Relaxed structures: Mg3V2O8

In Mg3V2O8, one V atom in 4 was replaced by Ti, Nb or Sn. All runs used one cell of 26 atoms, in which the atoms and the lattice relaxed.

Mg3V2O8 (Cmce), relaxed in r2SCAN+rVV10:
{"group": "Cmce", "cell": {"a": 6.008, "b": 11.403, "c": 8.264}, "sites": [["Mg", "4a", 0, 0, 0], ["Mg", "8e", 0.25, 0.1357, 0.75], ["O", "8f", 0, 0.0028, 0.754], ["O", "8f", 0, 0.248, 0.2722], ["O", "16g", 0.2297, 0.1181, 0.4989], ["V", "8f", 0, 0.1204, 0.3801]]}

Ti substituting for V in Mg3V2O8 (Cmce), 1 in 4, spin-polarized, relaxed in r2SCAN:
26
Lattice="-6.0861 0 0 -3.043 5.6997 -0.0075 0 0.0108 -8.3707" pbc="T T T"
O -7.471 4.355 -8.344
O -4.701 4.355 -8.344
V -6.086 4.321 -7.37
O -6.086 2.862 -6.471
O -6.086 0.038 -6.321
O -3.043 0.023 -6.262
Mg -4.552 1.555 -6.299
Mg -1.534 1.555 -6.299
O -3.043 2.91 -6.093
V -3.043 4.362 -5.21
O -4.61 1.331 -4.253
O -1.476 1.331 -4.253
Mg -3.043 0.029 -4.187
O -7.752 4.424 -4.205
O -4.42 4.424 -4.205
Ti -6.086 1.339 -3.163
O -6.086 2.892 -2.312
Mg -7.612 4.16 -2.06
Mg -4.561 4.16 -2.06
O -6.086 5.685 -2.123
O -3.043 5.591 -1.998
O -3.043 2.808 -1.894
V -3.043 1.363 -0.987
O -4.43 1.336 -0.004
O -1.656 1.336 -0.004
Mg -3.043 5.686 -0.009

Ti substituting for V in Mg3V2O8 (Cmce), 1 in 4, spin-polarized, relaxed in PBEsol:
26
Lattice="-6.0906 0 0 -3.0453 5.7066 -0.0083 0 0.0121 -8.3722" pbc="T T T"
O -7.475 4.364 -8.348
O -4.706 4.364 -8.348
V -6.091 4.334 -7.371
O -6.091 2.869 -6.478
O -6.091 0.037 -6.329
O -3.045 0.024 -6.263
Mg -4.559 1.558 -6.291
Mg -1.532 1.558 -6.291
O -3.045 2.912 -6.077
V -3.045 4.378 -5.208
O -4.624 1.329 -4.252
O -1.467 1.329 -4.252
Mg -3.045 0.042 -4.184
O -7.758 4.437 -4.206
O -4.423 4.437 -4.206
Ti -6.091 1.325 -3.176
O -6.091 2.9 -2.331
Mg -7.619 4.163 -2.066
Mg -4.562 4.163 -2.066
O -6.091 5.692 -2.123
O -3.045 5.592 -2
O -3.045 2.808 -1.89
V -3.045 1.358 -0.986
O -4.433 1.336 -0.003
O -1.658 1.336 -0.003
Mg -3.045 5.693 -0.011

Ti substituting for V in Mg3V2O8 (Cmce), 1 in 4, spin-polarized, relaxed in r2SCAN+rVV10:
26
Lattice="-6.0656 0 0 -3.0328 5.6831 -0.0068 0 0.0099 -8.3399" pbc="T T T"
O -7.453 4.338 -8.312
O -4.678 4.338 -8.312
V -6.066 4.307 -7.342
O -6.066 2.857 -6.433
O -6.066 0.043 -6.294
Mg -4.537 1.551 -6.277
Mg -1.529 1.551 -6.277
O -3.033 0.027 -6.241
O -3.033 2.904 -6.086
V -3.033 4.346 -5.191
Mg -3.033 0.026 -4.172
O -4.588 1.333 -4.237
O -1.478 1.333 -4.237
O -7.72 4.403 -4.189
O -4.412 4.403 -4.189
Ti -6.066 1.337 -3.15
O -6.066 2.881 -2.286
Mg -7.586 4.146 -2.053
Mg -4.545 4.146 -2.053
O -6.066 5.663 -2.114
O -3.033 5.571 -1.993
O -3.033 2.797 -1.901
V -3.033 1.36 -0.985
O -4.422 1.337 -0.005
O -1.644 1.337 -0.005
Mg -3.033 5.67 -0.007

Nb substituting for V in Mg3V2O8 (Cmce), 1 in 4, relaxed in r2SCAN:
26
Lattice="-6.0571 0 0 -3.0285 5.7788 0.0063 0 -0.0091 -8.3589" pbc="T T T"
O -7.437 4.401 -8.328
O -4.678 4.401 -8.328
Mg -3.029 5.718 -8.307
V -6.057 4.362 -7.344
O -6.057 2.891 -6.463
O -6.057 0.015 -6.286
O -3.029 -0.004 -6.263
Mg -4.527 1.567 -6.296
Mg -1.53 1.567 -6.296
O -3.029 2.933 -6.101
V -3.029 4.376 -5.185
O -4.573 1.377 -4.257
O -1.484 1.377 -4.257
Mg -3.029 0.001 -4.206
O -7.723 4.448 -4.172
O -4.391 4.448 -4.172
Nb -6.057 1.375 -3.193
O -6.057 2.959 -2.258
O -3.029 0.006 -2.124
Mg -7.579 4.22 -2.049
Mg -4.535 4.22 -2.049
O -3.029 5.661 -1.967
O -3.029 2.847 -1.864
V -3.029 1.382 -0.984
O -4.42 1.338 -0.01
O -1.638 1.338 -0.01

Nb substituting for V in Mg3V2O8 (Cmce), 1 in 4, relaxed in PBEsol:
26
Lattice="-6.0679 0 0 -3.034 5.7724 0.0055 0 -0.008 -8.3665" pbc="T T T"
O -7.448 4.397 -8.335
O -4.688 4.397 -8.335
Mg -3.034 5.712 -8.315
V -6.068 4.365 -7.352
O -6.068 2.893 -6.471
O -6.068 0.021 -6.291
O -3.034 0.002 -6.268
Mg -4.535 1.571 -6.302
Mg -1.533 1.571 -6.302
O -3.034 2.935 -6.103
V -3.034 4.381 -5.189
O -4.582 1.38 -4.26
O -1.486 1.38 -4.26
Mg -3.034 0.002 -4.209
O -7.739 4.448 -4.176
O -4.397 4.448 -4.176
Nb -6.068 1.363 -3.199
O -6.068 2.946 -2.265
O -3.034 -0.001 -2.127
Mg -7.592 4.209 -2.053
Mg -4.544 4.209 -2.053
O -3.034 5.652 -1.969
O -3.034 2.839 -1.863
V -3.034 1.372 -0.986
O -4.425 1.334 -0.012
O -1.642 1.334 -0.012

Nb substituting for V in Mg3V2O8 (Cmce), 1 in 4, relaxed in r2SCAN+rVV10:
26
Lattice="-6.0355 0 0 -3.0178 5.7615 0.0059 0 -0.0086 -8.3296" pbc="T T T"
O -7.417 4.383 -8.298
O -4.654 4.383 -8.298
Mg -3.018 5.702 -8.278
V -6.036 4.348 -7.318
O -6.036 2.885 -6.427
O -6.036 0.02 -6.261
Mg -4.511 1.563 -6.274
Mg -1.525 1.563 -6.274
O -3.018 0.001 -6.243
O -3.018 2.927 -6.093
V -3.018 4.362 -5.168
Mg -3.018 0 -4.192
O -4.55 1.38 -4.241
O -1.486 1.38 -4.241
O -7.689 4.429 -4.158
O -4.382 4.429 -4.158
Nb -6.036 1.373 -3.18
O -6.036 2.948 -2.234
O -3.018 0.002 -2.117
Mg -7.552 4.206 -2.043
Mg -4.519 4.206 -2.043
O -3.018 5.64 -1.961
O -3.018 2.836 -1.871
V -3.018 1.379 -0.982
O -4.411 1.339 -0.012
O -1.625 1.339 -0.012

Sn substituting for V in Mg3V2O8 (Cmce), 1 in 4, spin-polarized, relaxed in r2SCAN:
26
Lattice="-6.1055 0 0 -3.0527 5.7537 0.0233 0 -0.0339 -8.4309" pbc="T T T"
O -7.496 4.361 -8.362
O -4.715 4.361 -8.362
Mg -3.053 5.683 -8.374
V -6.105 4.316 -7.396
O -6.105 2.843 -6.509
O -6.105 -0.005 -6.352
Mg -4.558 1.538 -6.376
Mg -1.548 1.538 -6.376
O -6.105 5.721 -6.305
O -3.053 2.922 -6.143
V -3.053 4.357 -5.227
O -4.551 1.304 -4.36
O -1.555 1.304 -4.36
O -7.788 4.43 -4.205
O -4.423 4.43 -4.205
Mg -6.105 5.7 -4.218
Sn -6.105 1.381 -3.161
O -6.105 3.034 -2.222
O -3.053 0.021 -2.133
Mg -7.642 4.204 -2.017
Mg -4.569 4.204 -2.017
O -3.053 2.823 -1.881
O -3.053 5.576 -1.934
V -3.053 1.372 -0.984
O -4.449 1.338 -0.007
O -1.656 1.338 -0.007

Sn substituting for V in Mg3V2O8 (Cmce), 1 in 4, spin-polarized, relaxed in PBEsol:
26
Lattice="-6.1226 0 0 -3.0613 5.7496 0.0195 0 -0.0283 -8.4358" pbc="T T T"
O -7.514 4.366 -8.371
O -4.731 4.366 -8.371
Mg -3.061 5.687 -8.383
V -6.123 4.324 -7.404
O -6.123 2.848 -6.522
O -6.123 0.002 -6.357
Mg -4.571 1.545 -6.374
Mg -1.551 1.545 -6.374
O -6.123 5.723 -6.311
O -3.061 2.93 -6.148
V -3.061 4.366 -5.234
O -4.555 1.314 -4.363
O -1.567 1.314 -4.363
O -7.813 4.437 -4.21
O -4.432 4.437 -4.21
Mg -6.123 5.708 -4.218
Sn -6.123 1.366 -3.181
O -6.123 3.024 -2.227
O -3.061 0.014 -2.132
Mg -7.665 4.195 -2.026
Mg -4.58 4.195 -2.026
O -3.061 2.816 -1.875
O -3.061 5.564 -1.937
V -3.061 1.361 -0.982
O -4.459 1.332 -0.005
O -1.664 1.332 -0.005

Sn substituting for V in Mg3V2O8 (Cmce), 1 in 4, spin-polarized, relaxed in r2SCAN+rVV10:
26
Lattice="-6.0827 0 0 -3.0413 5.737 0.0257 0 -0.0375 -8.3982" pbc="T T T"
O -7.475 4.341 -8.326
O -4.69 4.341 -8.326
Mg -3.041 5.665 -8.339
V -6.083 4.298 -7.364
O -6.083 2.834 -6.467
Mg -4.54 1.532 -6.352
Mg -1.543 1.532 -6.352
O -6.083 -0.002 -6.323
O -6.083 5.705 -6.28
O -3.041 2.912 -6.131
V -3.041 4.339 -5.204
O -4.526 1.305 -4.342
O -1.557 1.305 -4.342
O -7.753 4.406 -4.184
O -4.412 4.406 -4.184
Mg -6.083 5.677 -4.199
Sn -6.083 1.381 -3.148
O -6.083 3.021 -2.192
O -3.041 0.015 -2.126
Mg -7.614 4.191 -2.009
Mg -4.551 4.191 -2.009
O -3.041 2.812 -1.89
O -3.041 5.558 -1.927
V -3.041 1.369 -0.983
O -4.439 1.339 -0.009
O -1.644 1.339 -0.009
